Relaxed structures: BaCoGe

Films of BaCoGe were cut with (100) or (101) faces. Each has the bulk's composition, and bare surfaces. Indices refer to the conventional cell of the ordered crystal (P4/nmm). The in-plane lattice was held at the bulk's, and all atoms relaxed.

BaCoGe (P4/nmm), spin-polarized, relaxed in r2SCAN:
{"group": "P4/nmm", "origin": 2, "cell": {"a": 4.029, "c": 9.956}, "sites": [["Ba", "2c", 0.25, 0.25, 0.7128], ["Co", "2a", 0.25, 0.75, 0], ["Ge", "2c", 0.25, 0.25, 0.1176]]}

The (100) surface of BaCoGe (P4/nmm), 14.0 Å film, spin-polarized, relaxed in PBEsol:
21
Lattice="3.9906 0 0 0 9.7188 0 0 0 24.9718" pbc="T T F"
Ba 1.995 1.999 6.004
Ge 1.995 8.63 6.439
Co 0 9.661 6.801
Ba 0 6.981 8.332
Co 1.995 0.121 8.53
Ge 0 1.358 8.573
Co 0 0.08 10.5
Ba 1.995 2.951 10.502
Ge 1.995 8.612 10.479
Co 1.995 0.07 12.486
Ge 0 1.265 12.486
Ba 0 6.988 12.486
Co 0 0.08 14.472
Ba 1.995 2.951 14.47
Ge 1.995 8.612 14.493
Co 1.995 0.121 16.442
Ge 0 1.358 16.399
Ba 0 6.981 16.64
Co 0 9.661 18.171
Ge 1.995 8.63 18.533
Ba 1.995 1.999 18.968

The (101) surface of BaCoGe (P4/nmm), 14.8 Å film, spin-polarized, relaxed in PBEsol:
24
Lattice="10.5062 0 0 0 3.9906 0 0 0 26.8225" pbc="T T F"
Ge 9.139 0 6.559
Co 9.887 1.995 7.336
Ba 1.645 0 7.519
Ba 6.855 1.995 7.563
Co 9.272 0 8.975
Ge 10.368 1.995 9.541
Ge 7.32 0 10.204
Co 8.385 1.995 10.739
Ba 4.971 1.995 11.253
Ba 0.452 0 11.93
Co 7.532 0 12.517
Ge 8.604 1.995 13.047
Ge 5.587 0 13.775
Co 6.66 1.995 14.306
Ba 3.233 1.995 14.892
Ba 9.221 0 15.57
Co 5.807 0 16.084
Ge 6.871 1.995 16.619
Ge 3.824 0 17.282
Co 4.919 1.995 17.847
Ba 7.336 0 19.26
Ba 2.041 1.995 19.304
Co 4.304 0 19.487
Ge 5.052 1.995 20.263
